Relaxed structures: Sc2O3

Biaxial strain was applied to Sc2O3 in the (100) plane. Positive strain is tensile. The atoms and the rest of the lattice relaxed, so that the only stress is the imposed one.

Sc2O3 (Pbca), relaxed in HSE06:
{"group": "Pbca", "cell": {"a": 5.326, "b": 5.551, "c": 15.462}, "sites": [["O", "8c", 0.1452, 0.1201, 0.2019], ["O", "8c", 0.1462, 0.6621, 0.5515], ["O", "8c", 0.2028, 0.5268, 0.8754], ["Sc", "8c", 0.0018, 0.198, 0.0717], ["Sc", "8c", 0.0041, 0.2462, 0.8189]]}

Sc2O3 (Pbca), +1.2% biaxial strain in the (100) plane, relaxed in HSE06:
{"group": "Pbca", "cell": {"a": 5.278, "b": 5.618, "c": 15.648}, "sites": [["O", "8c", 0.1452, 0.1191, 0.2019], ["O", "8c", 0.1461, 0.6616, 0.5514], ["O", "8c", 0.2007, 0.5283, 0.8751], ["Sc", "8c", 0.0013, 0.1948, 0.0717], ["Sc", "8c", 0.005, 0.2475, 0.8187]]}

Sc2O3 (Pbca), +1.2% biaxial strain in the (100) plane, relaxed in PBEsol:
{"group": "Pbca", "cell": {"a": 5.257, "b": 5.593, "c": 15.598}, "sites": [["O", "8c", 0.1451, 0.6618, 0.5514], ["O", "8c", 0.1456, 0.1193, 0.2018], ["O", "8c", 0.2005, 0.5266, 0.875], ["Sc", "8c", 0.0013, 0.1965, 0.0714], ["Sc", "8c", 0.0055, 0.2457, 0.8182]]}

Sc2O3 (Pbca), +1.2% biaxial strain in the (100) plane, relaxed in r2SCAN:
{"group": "Pbca", "cell": {"a": 5.282, "b": 5.624, "c": 15.672}, "sites": [["O", "8c", 0.1454, 0.1189, 0.2019], ["O", "8c", 0.1459, 0.6619, 0.5513], ["O", "8c", 0.2001, 0.5277, 0.8751], ["Sc", "8c", 0.0012, 0.1955, 0.0715], ["Sc", "8c", 0.0053, 0.2469, 0.8185]]}

Sc2O3 (Pbca), +2.4% biaxial strain in the (100) plane, relaxed in HSE06:
{"group": "Pbca", "cell": {"a": 5.23, "b": 5.685, "c": 15.834}, "sites": [["O", "8c", 0.1453, 0.1186, 0.2019], ["O", "8c", 0.1461, 0.6611, 0.5511], ["O", "8c", 0.1987, 0.5298, 0.8748], ["Sc", "8c", 0.0009, 0.1918, 0.0716], ["Sc", "8c", 0.0063, 0.2491, 0.8185]]}

Sc2O3 (Pbca), +2.4% biaxial strain in the (100) plane, relaxed in PBEsol:
{"group": "Pbca", "cell": {"a": 5.206, "b": 5.659, "c": 15.783}, "sites": [["O", "8c", 0.1449, 0.6612, 0.5512], ["O", "8c", 0.1454, 0.1185, 0.2018], ["O", "8c", 0.1981, 0.5282, 0.8747], ["Sc", "8c", 0.0008, 0.1932, 0.0713], ["Sc", "8c", 0.0069, 0.2472, 0.818]]}

Sc2O3 (Pbca), +2.4% biaxial strain in the (100) plane, relaxed in r2SCAN:
{"group": "Pbca", "cell": {"a": 5.232, "b": 5.691, "c": 15.858}, "sites": [["O", "8c", 0.1454, 0.1182, 0.2019], ["O", "8c", 0.1458, 0.6614, 0.5511], ["O", "8c", 0.1979, 0.5291, 0.8748], ["Sc", "8c", 0.0007, 0.1924, 0.0714], ["Sc", "8c", 0.0065, 0.2484, 0.8182]]}

Sc2O3 (Pbca), +3.6% biaxial strain in the (100) plane, relaxed in HSE06:
{"group": "Pbca", "cell": {"a": 5.182, "b": 5.751, "c": 16.019}, "sites": [["O", "8c", 0.1455, 0.1186, 0.2018], ["O", "8c", 0.1461, 0.6605, 0.5508], ["O", "8c", 0.197, 0.5312, 0.8745], ["Sc", "8c", 0.0009, 0.1889, 0.0715], ["Sc", "8c", 0.0082, 0.249, 0.3182]]}

Sc2O3 (Pbca), +3.6% biaxial strain in the (100) plane, relaxed in PBEsol:
{"group": "Pbca", "cell": {"a": 5.155, "b": 5.726, "c": 15.968}, "sites": [["O", "8c", 0.1449, 0.6608, 0.5508], ["O", "8c", 0.1452, 0.1183, 0.2018], ["O", "8c", 0.1961, 0.5296, 0.8744], ["Sc", "8c", 0.0005, 0.1902, 0.0712], ["Sc", "8c", 0.0087, 0.249, 0.8177]]}

Sc2O3 (Pbca), +3.6% biaxial strain in the (100) plane, relaxed in r2SCAN:
{"group": "Pbca", "cell": {"a": 5.182, "b": 5.757, "c": 16.044}, "sites": [["O", "8c", 0.1454, 0.1181, 0.2019], ["O", "8c", 0.1458, 0.6608, 0.5507], ["O", "8c", 0.196, 0.5305, 0.8745], ["Sc", "8c", 0.0005, 0.1894, 0.0713], ["Sc", "8c", 0.0084, 0.2497, 0.3179]]}

Sc2O3 (Pbca), +3.6% biaxial strain in the (100) plane, other dimensions held, relaxed in HSE06:
{"group": "Pbca", "cell": {"a": 5.326, "b": 5.751, "c": 16.019}, "sites": [["O", "8c", 0.1472, 0.6612, 0.5508], ["O", "8c", 0.1472, 0.12, 0.2016], ["O", "8c", 0.2009, 0.5336, 0.8744], ["Sc", "8c", 0.0034, 0.1892, 0.0722], ["Sc", "8c", 0.0076, 0.2444, 0.319]]}

Sc2O3 (Pbca), +3.6% biaxial strain in the (100) plane, other dimensions held, relaxed in PBEsol:
{"group": "Pbca", "cell": {"a": 5.309, "b": 5.726, "c": 15.968}, "sites": [["O", "8c", 0.1464, 0.6614, 0.5508], ["O", "8c", 0.147, 0.1194, 0.2016], ["O", "8c", 0.2004, 0.5322, 0.8744], ["Sc", "8c", 0.0032, 0.1905, 0.072], ["Sc", "8c", 0.0076, 0.2458, 0.3187]]}

Sc2O3 (Pbca), +3.6% biaxial strain in the (100) plane, other dimensions held, relaxed in r2SCAN:
{"group": "Pbca", "cell": {"a": 5.332, "b": 5.757, "c": 16.044}, "sites": [["O", "8c", 0.1471, 0.6616, 0.5507], ["O", "8c", 0.1471, 0.1194, 0.2017], ["O", "8c", 0.2001, 0.5329, 0.8745], ["Sc", "8c", 0.0031, 0.1899, 0.072], ["Sc", "8c", 0.0075, 0.245, 0.3188]]}
